Relaxed structures: NbIrNi4

Superlattices of NbIrNi4 and NbCoNi4 were built with (110) interfaces. Each has n planes of Ir and then n of Co, and n was varied. Each stands free: its atoms and lattice relaxed, so the two kinds of layer share one in-plane lattice. The two pure crystals are given unstrained, in the same structure.

Nb2CoIrNi8 (P-4m2), 1 + 1 superlattice, spin-polarized, relaxed in PBEsol (VASP):
{"group": "P-4m2", "cell": {"a": 4.629, "c": 6.548}, "sites": [["Co", "1c", 0.5, 0.5, 0.5], ["Ir", "1a", 0, 0, 0], ["Nb", "2g", 0, 0.5, 0.2482], ["Ni", "4j", 0, 0.2531, 0.6231], ["Ni", "4k", 0.2502, 0.5, 0.872]]}

Nb2CoIrNi8 (Pmn21), 2 + 2 superlattice, spin-polarized, relaxed in PBEsol (VASP):
{"group": "Pmn2_1", "cell": {"a": 4.629, "b": 9.26, "c": 6.547}, "sites": [["Co", "2a", 0, 0.1247, 0.2497], ["Ir", "2a", 0, 0.6251, 0.2499], ["Nb", "2a", 0, 0.3761, 0.9976], ["Nb", "2a", 0, 0.8743, 0.0019], ["Ni", "2a", 0, 0.2483, 0.6234], ["Ni", "2a", 0, 0.5, 0.6232], ["Ni", "2a", 0, 0.7526, 0.6252], ["Ni", "2a", 0, 0.9985, 0.626], ["Ni", "4b", 0.2479, 0.3722, 0.3739], ["Ni", "4b", 0.2495, 0.8776, 0.3776]]}
